Computed properties of Zn3Ge2 (P4/mbm)

This crystal was modelled from Hf3Ge2 (P4/mbm) by replacing Hf by Al, then replacing Al by Zn.

Method
Structure relaxed by PBE in the program VASP. Relaxed separately: the machine-learned potential PET-OMat-S.

Computing times, on virtual CPUs of a shared server
Method | k-points | One run
PBE (VASP) | 5×5×11 | 3.9 min on 1 CPU
PET-OMat-S | n/a | under 1 s on 1 CPU
One run is the wall time to compute the 10-atom cell from scratch, at fixed geometry with those k-points, plus any analysis of its bands, orbitals and charges, which differs between methods.

The cell's proportions changed by 43% as it relaxed. A machine-learned potential finds that this structure, once disturbed, distorts and gains at least 57 meV per atom. The density of states is a broadened average over interpolated bands, and can be 20% or more from the value at the Fermi level itself. In a related crystal, the density of states at E_F still moved on a denser k-mesh.

Structure
The crystal is tetragonal (P4/mbm). Its primitive cell in JSON:
{"lattice_angstrom": [[6.8126, 0.0, 0.0], [0.0, 6.8126, 0.0], [0.0, 0.0, 3.9599]], "species": ["Ge", "Ge", "Ge", "Ge", "Zn", "Zn", "Zn", "Zn", "Zn", "Zn"], "fractional": [[0.6362, 0.1362, 0.0], [0.3638, 0.8638, 0.0], [0.1362, 0.3638, 0.0], [0.8638, 0.6362, 0.0], [0.0, 0.0, 0.0], [0.5, 0.5, 0.0], [0.1721, 0.6721, 0.5], [0.8279, 0.3279, 0.5], [0.6721, 0.8279, 0.5], [0.3279, 0.1721, 0.5]]}

Properties
Property | Method and value
Formation energy (eV/atom) | PBE gives 0.227, PET-OMat-S gives 0.208
Volume per atom (Å³) | PBE gives 18.38, PET-OMat-S gives 18.62
Density of states at E_F (states/eV per atom) | PBE gives 0.36

It has no band gap in PBE, and the states at the Fermi level are mainly Ge p and Zn s.

Stability
At 0 K, PET-OMat-S finds it unstable, with imaginary vibration at the zone centre (down to 45i cm⁻¹). In PBE it is unstable against its elements.